Computed properties of Ba2MgGa7 (P-4m2)

The starting structure is a calculated one from the Alexandria database (agm003510900).

Method
The geometry is from r2SCAN (our DFT code, 500 eV cutoff) under symmetry constraints. Values from PBEsol (our DFT code), the machine-learned potential MACE-MPA-0 and the hybrid HSE06 (our DFT code) follow a separate relaxation.

Computing times, on virtual CPUs of a shared AMD EPYC server
Method | k-points | One run
r2SCAN (our DFT code) | 8×8×3 | 77 s on 2 CPUs
r2SCAN (VASP) | 8×8×3 | not given
PBEsol (our DFT code) | 8×8×3 | 95 s on 1 CPU
TM (VASP) | 8×8×3 | not given
rSCAN (GPAW) | 8×8×3 | not given
HSE06 (our DFT code) | 8×8×3 | 3.1 min on 8 CPUs
MACE-MPA-0 | n/a | under 1 s on 1 CPU
One run is the wall time to compute the 10-atom cell from scratch, at fixed geometry with those k-points, plus any analysis of its bands, orbitals and charges, which differs between methods.

HSE06 tends to make a metal's bands too wide and its moments too large, so a GGA is often nearer to measurement. The density of states is a broadened average over interpolated bands, and can be 20% or more from the value at the Fermi level itself.

Properties
Formation energy (eV/atom): r2SCAN gives −0.483, PBEsol gives −0.456, MACE-MPA-0 gives −0.428, HSE06 gives −0.459
Bulk modulus (GPa): PBEsol gives 51, MACE-MPA-0 gives 42, HSE06 gives 48
Density of states within 0.4 eV of E_F (states/eV per atom): r2SCAN gives 0.27, PBEsol gives 0.30, HSE06 gives 0.24
Shear modulus (GPa): PBEsol gives 34, MACE-MPA-0 gives 27, HSE06 gives 32

Stability
At 0 K, PBEsol finds no imaginary vibration at the zone centre.

Structure
The crystal is tetragonal (P-4m2). Its primitive cell in JSON:
{"lattice_angstrom": [[4.5495, 0.0, 0.0], [0.0, 4.5495, 0.0], [0.0, 0.0, 11.0911]], "species": ["Mg", "Ga", "Ga", "Ga", "Ga", "Ga", "Ga", "Ga", "Ba", "Ba"], "fractional": [[0.0, 0.0, 0.0], [0.5, 0.5, 0.0], [0.5, 0.5, 0.5], [0.0, 0.0, 0.5], [0.0, 0.5, 0.627], [0.5, 0.0, 0.373], [0.0, 0.5, 0.8627], [0.5, 0.0, 0.1373], [0.0, 0.5, 0.259], [0.5, 0.0, 0.741]]}